Relaxed structures: CoAuAl3

Films of CoAuAl3 with (11-20) faces were cut to different thicknesses. Each has the bulk's composition, and bare surfaces. Indices refer to the conventional cell of the ordered crystal (P3m1). The in-plane lattice was held at the bulk's, and all atoms relaxed.

The (11-20) surface of CoAuAl3 (P3m1), 4.1 Å film, relaxed in LDA (GPAW):
10
Lattice="5.0776 0 0 0 7.0856 0 0 0 15.046" pbc="T T F"
Au 4.268 1.162 6.407
Al 0.155 3.649 6.396
Al 3.227 5.891 6.488
Al 1.758 1.067 6.634
Co 0.748 5.946 6.714
Co 0.748 2.404 8.332
Al 1.758 4.609 8.412
Al 0.155 0.106 8.65
Al 3.227 2.348 8.559
Au 4.268 4.704 8.639

The (11-20) surface of CoAuAl3 (P3m1), 6.1 Å film, relaxed in LDA (GPAW):
15
Lattice="5.0776 0 0 0 7.0856 0 0 0 17.092" pbc="T T F"
Al 3.181 5.88 6.42
Au 4.258 1.184 6.526
Al 0.301 3.598 6.459
Al 1.741 1.078 6.581
Co 0.725 5.919 6.6
Al 0.272 0.002 8.546
Co 0.754 2.404 8.546
Al 3.147 2.392 8.546
Au 4.187 4.703 8.546
Al 1.693 4.782 8.546
Al 1.741 1.078 10.511
Co 0.725 5.919 10.492
Au 4.258 1.184 10.566
Al 0.301 3.598 10.633
Al 3.181 5.88 10.672

The (11-20) surface of CoAuAl3 (P3m1), 8.2 Å film, relaxed in LDA (GPAW):
20
Lattice="5.0776 0 0 0 7.0856 0 0 0 19.138" pbc="T T F"
Al 3.202 5.865 6.424
Al 1.747 1.051 6.542
Au 4.274 1.165 6.511
Al 0.233 3.621 6.454
Co 0.717 5.918 6.622
Co 0.746 2.389 8.504
Al 3.132 2.389 8.481
Al 1.702 4.755 8.501
Au 4.192 4.735 8.638
Al 0.364 7.082 8.589
Au 4.192 1.192 10.5
Al 0.364 3.54 10.549
Al 1.702 1.212 10.637
Co 0.746 5.932 10.634
Al 3.132 5.932 10.657
Co 0.717 2.375 12.516
Al 1.747 4.593 12.596
Au 4.274 4.708 12.628
Al 0.233 0.078 12.684
Al 3.202 2.323 12.714
